Relaxed structures: Ta2O5

The amount of N in Ta2O5 was varied, by putting it in place of one O atom (site 2 of 3) in cells of 28, 14 and 7 atoms. In each cell the atoms and the lattice relaxed.

N substituting for O (site 2 of 3) in Ta2O5 (Cmmm), 10% N, spin-polarized, relaxed in PBE (VASP):
14
Lattice="-3.9074 3.8999 0.0332 -3.9074 -3.8999 0.0332 2.0001 0 6.5607" pbc="T T T"
O -4.891 0 0.928
O -0.953 0 0.901
O -2.916 -1.944 1.34
O -2.916 1.944 1.34
Ta -6.816 0 1.432
Ta -2.926 0 1.351
O -6.755 0 3.348
O -2.977 0 3.308
Ta -2.924 0 5.196
Ta 1.035 0 5.196
O -2.894 -1.952 5.292
O -2.894 1.952 5.292
N -0.941 0 5.699
O -4.841 0 5.802

N substituting for O (site 2 of 3) in Ta2O5 (Cmmm), 20% N, spin-polarized, relaxed in PBE (VASP):
7
Lattice="3.9265 0 -0.0306 0 3.9044 0 -1.9116 0 6.6388" pbc="T T T"
O 2.952 0 0.952
Ta 0.992 0 1.324
O 0.992 1.952 1.272
O 1.007 0 3.291
Ta 1.022 0 5.171
O 1.023 1.952 5.335
N -0.937 0 5.784
